Relaxed structures: MgCdO2

In MgCdO2 at 4 GPa, every Cd atom was replaced by Ca or Zn. Each began in the structure of MgCdO2, and the atoms and the lattice relaxed at 4 GPa within its symmetry.

MgCdO2 (R3m), at 4 GPa, relaxed in PBEsol (our DFT code):
{"group": "R3m", "cell": {"a": 3.326, "c": 16.826}, "sites": [["Cd", "3a", 0, 0, 0.4956], ["Mg", "3a", 0, 0, 0.0004], ["O", "3a", 0, 0, 0.3673], ["O", "3a", 0, 0, 0.8857]]}

MgCdO2 (R3m), at 4 GPa, relaxed in AM05 (VASP):
{"group": "R3m", "cell": {"a": 3.338, "c": 16.888}, "sites": [["Cd", "3a", 0, 0, 0.5044], ["Mg", "3a", 0, 0, 0.9997], ["O", "3a", 0, 0, 0.1141], ["O", "3a", 0, 0, 0.6329]]}

MgCdO2 (R3m), at 4 GPa, relaxed in r2SCAN-L (VASP):
{"group": "R3m", "cell": {"a": 3.325, "c": 17.001}, "sites": [["Cd", "3a", 0, 0, 0.4952], ["Mg", "3a", 0, 0, 0.9999], ["O", "3a", 0, 0, 0.3667], ["O", "3a", 0, 0, 0.8872]]}

MgCdO2 (R3m), at 4 GPa, relaxed in LDA (CP2K):
{"group": "R3m", "cell": {"a": 3.311, "c": 16.766}, "sites": [["Cd", "3a", 0, 0, 0.5044], ["Mg", "3a", 0, 0, 0.9997], ["O", "3a", 0, 0, 0.1144], ["O", "3a", 0, 0, 0.6326]]}

MgCaO2 (R3m), at 4 GPa, relaxed in r2SCAN (our DFT code):
{"group": "R3m", "cell": {"a": 3.391, "c": 17.06}, "sites": [["Ca", "3a", 0, 0, 0.4994], ["Mg", "3a", 0, 0, 0.9979], ["O", "3a", 0, 0, 0.3673], ["O", "3a", 0, 0, 0.8845]]}

MgCaO2 (R3m), at 4 GPa, relaxed in PBEsol (our DFT code):
{"group": "R3m", "cell": {"a": 3.385, "c": 16.995}, "sites": [["Ca", "3a", 0, 0, 0.5006], ["Mg", "3a", 0, 0, 0.002], ["O", "3a", 0, 0, 0.1162], ["O", "3a", 0, 0, 0.6323]]}

MgCaO2 (R3m), at 4 GPa, relaxed in AM05 (VASP):
{"group": "R3m", "cell": {"a": 3.391, "c": 17.021}, "sites": [["Ca", "3a", 0, 0, 0.4996], ["Mg", "3a", 0, 0, 0.998], ["O", "3a", 0, 0, 0.3676], ["O", "3a", 0, 0, 0.8838]]}

MgCaO2 (R3m), at 4 GPa, relaxed in r2SCAN-L (VASP):
{"group": "R3m", "cell": {"a": 3.385, "c": 17.049}, "sites": [["Ca", "3a", 0, 0, 0.4992], ["Mg", "3a", 0, 0, 0.9979], ["O", "3a", 0, 0, 0.3671], ["O", "3a", 0, 0, 0.8848]]}

MgCaO2 (R3m), at 4 GPa, relaxed in r2SCAN+D4 (our DFT code):
{"group": "R3m", "cell": {"a": 3.382, "c": 17.03}, "sites": [["Ca", "3a", 0, 0, 0.5007], ["Mg", "3a", 0, 0, 0.0021], ["O", "3a", 0, 0, 0.1155], ["O", "3a", 0, 0, 0.6327]]}

MgZnO2 (R3m), at 4 GPa, relaxed in AM05 (VASP):
{"group": "R3m", "cell": {"a": 3.21, "c": 15.578}, "sites": [["Mg", "3a", 0, 0, 0.9988], ["O", "3a", 0, 0, 0.1246], ["O", "3a", 0, 0, 0.6266], ["Zn", "3a", 0, 0, 0.501]]}

MgZnO2 (R3m), at 4 GPa, relaxed in r2SCAN-L (VASP):
{"group": "R3m", "cell": {"a": 3.201, "c": 15.6}, "sites": [["Mg", "3a", 0, 0, 0.999], ["O", "3a", 0, 0, 0.1237], ["O", "3a", 0, 0, 0.6271], ["Zn", "3a", 0, 0, 0.5012]]}

MgZnO2 (R3m), at 4 GPa, relaxed in r2SCAN+D4 (our DFT code):
{"group": "R3m", "cell": {"a": 3.191, "c": 15.521}, "sites": [["Mg", "3a", 0, 0, 0.999], ["O", "3a", 0, 0, 0.1244], ["O", "3a", 0, 0, 0.6266], ["Zn", "3a", 0, 0, 0.501]]}

MgZnO2 (R3m), at 4 GPa, relaxed in LDA (CP2K):
{"group": "R3m", "cell": {"a": 3.19, "c": 15.413}, "sites": [["Mg", "3a", 0, 0, 0.0016], ["O", "3a", 0, 0, 0.3736], ["O", "3a", 0, 0, 0.8745], ["Zn", "3a", 0, 0, 0.4993]]}
